Relaxed structures: In4Ga2Se5S

One point defect at a time was put into In4Ga2Se5S: Ga-on-In antisite (site 1 of 4); In vacancy (site 2 of 4). The perfect cell has 36 atoms. Its lattice was held, and the atoms relaxed.

A neutral Ga-on-In antisite (site 1 of 4) in In4Ga2Se5S (P3m1), 36-atom cell, relaxed in r2SCAN+D3(BJ):
{"group": "P31m", "cell": {"a": 6.763, "c": 24.804}, "sites": [["Ga", "1a", 0, 0, 0.0059], ["Ga", "1a", 0, 0, 0.1056], ["Ga", "2b", "1/3", "2/3", 0.1109], ["Ga", "3c", 0, 0.6667, 0.3285], ["In", "2b", "1/3", "2/3", 0.0058], ["In", "3c", 0, 0.3341, 0.7829], ["In", "3c", 0, 0.3343, 0.6707], ["In", "3c", 0, 0.6667, 0.434], ["S", "3c", 0, 0.6884, 0.9635], ["Se", "1a", 0, 0, 0.6175], ["Se", "1a", 0, 0, 0.8359], ["Se", "2b", "1/3", "2/3", 0.6169], ["Se", "2b", "1/3", "2/3", 0.8367], ["Se", "3c", 0, 0.3333, 0.4874], ["Se", "3c", 0, 0.3335, 0.2843], ["Se", "3c", 0, 0.6711, 0.1532]]}

A neutral Ga-on-In antisite (site 1 of 4) in In4Ga2Se5S (P3m1), 36-atom cell, relaxed in rVV10:
{"group": "P31m", "cell": {"a": 6.923, "c": 24.596}, "sites": [["Ga", "1a", 0, 0, 0.0044], ["Ga", "1a", 0, 0, 0.1069], ["Ga", "2b", "1/3", "2/3", 0.1122], ["Ga", "3c", 0, 0.3334, 0.3271], ["In", "2b", "1/3", "2/3", 0.004], ["In", "3c", 0, 0.3333, 0.4356], ["In", "3c", 0, 0.6657, 0.6693], ["In", "3c", 0, 0.6659, 0.7844], ["S", "3c", 0, 0.3113, 0.9611], ["Se", "1a", 0, 0, 0.6147], ["Se", "1a", 0, 0, 0.8385], ["Se", "2b", "1/3", "2/3", 0.614], ["Se", "2b", "1/3", "2/3", 0.8395], ["Se", "3c", 0, 0.3291, 0.1558], ["Se", "3c", 0, 0.6666, 0.2815], ["Se", "3c", 0, "2/3", 0.4903]]}

A neutral In vacancy (site 2 of 4) in In4Ga2Se5S (P3m1), 36-atom cell, spin-polarized, relaxed in r2SCAN+D3(BJ):
35
Lattice="0 -6.7626 0 -5.8566 -3.3813 0 0 0 -24.8043" pbc="T T T"
In -4.031 -6.694 -24.577
In -0.129 -6.694 -24.583
In -2.08 -3.311 -24.583
Ga -4.043 -6.687 -21.951
Ga -0.14 -6.689 -21.958
Ga -2.09 -3.304 -21.958
Se -4.048 -8.946 -20.858
Se -2.089 -5.554 -20.858
Se -0.14 -2.178 -20.855
Se -2.236 -7.731 -17.682
Se -4.238 -4.433 -17.418
Se -0.236 -4.265 -17.418
Ga -4.111 -8.864 -16.436
Ga -2.192 -5.54 -16.436
Ga -0.429 -2.011 -16.378
Se -0.948 -1.712 -13.998
In -1.509 -5.788 -13.896
In -3.554 -2.569 -13.896
Se -5.402 -8.01 -12.693
Se -3.577 -4.849 -12.693
Se -3.856 -6.795 -9.578
Se -5.834 -3.414 -9.623
Se -1.916 -3.392 -9.623
In -5.834 -7.922 -8.289
In -3.869 -4.519 -8.289
In -1.903 -1.16 -8.247
In -5.851 -7.908 -5.5
In -3.89 -4.511 -5.5
In -1.931 -1.144 -5.466
Se -3.901 -6.769 -4.173
Se -5.836 -3.389 -4.15
Se -1.939 -3.403 -4.15
S -4.032 -8.946 -0.923
S -2.081 -5.567 -0.923
S -0.125 -2.187 -0.923

A neutral In vacancy (site 2 of 4) in In4Ga2Se5S (P3m1), 36-atom cell, spin-polarized, relaxed in rVV10:
35
Lattice="0 -6.9231 0 -5.9956 -3.4616 0 0 0 -24.5956" pbc="T T T"
In -4.126 -6.853 -24.408
In -0.132 -6.853 -24.414
In -2.129 -3.39 -24.414
Ga -4.141 -6.845 -21.725
Ga -0.144 -6.849 -21.734
Ga -2.139 -3.381 -21.734
Se -4.146 -9.159 -20.609
Se -2.139 -5.683 -20.609
Se -0.145 -2.229 -20.601
Se -2.27 -7.925 -17.6
Se -4.335 -4.542 -17.33
Se -0.237 -4.367 -17.33
Ga -4.201 -9.074 -16.323
Ga -2.24 -5.678 -16.323
Ga -0.426 -2.067 -16.268
Se -0.957 -1.76 -13.808
In -1.544 -5.948 -13.719
In -3.619 -2.619 -13.719
Se -5.532 -8.156 -12.562
Se -3.701 -4.984 -12.562
Se -3.955 -6.952 -9.568
Se -5.972 -3.49 -9.622
Se -1.966 -3.475 -9.622
In -5.979 -8.107 -8.256
In -3.967 -4.622 -8.256
In -1.949 -1.187 -8.224
In -5.993 -8.095 -5.413
In -3.984 -4.616 -5.413
In -1.982 -1.168 -5.386
Se -3.997 -6.928 -4.07
Se -5.979 -3.469 -4.048
Se -1.988 -3.48 -4.048
S -4.128 -9.159 -0.974
S -2.13 -5.699 -0.974
S -0.127 -2.239 -0.974
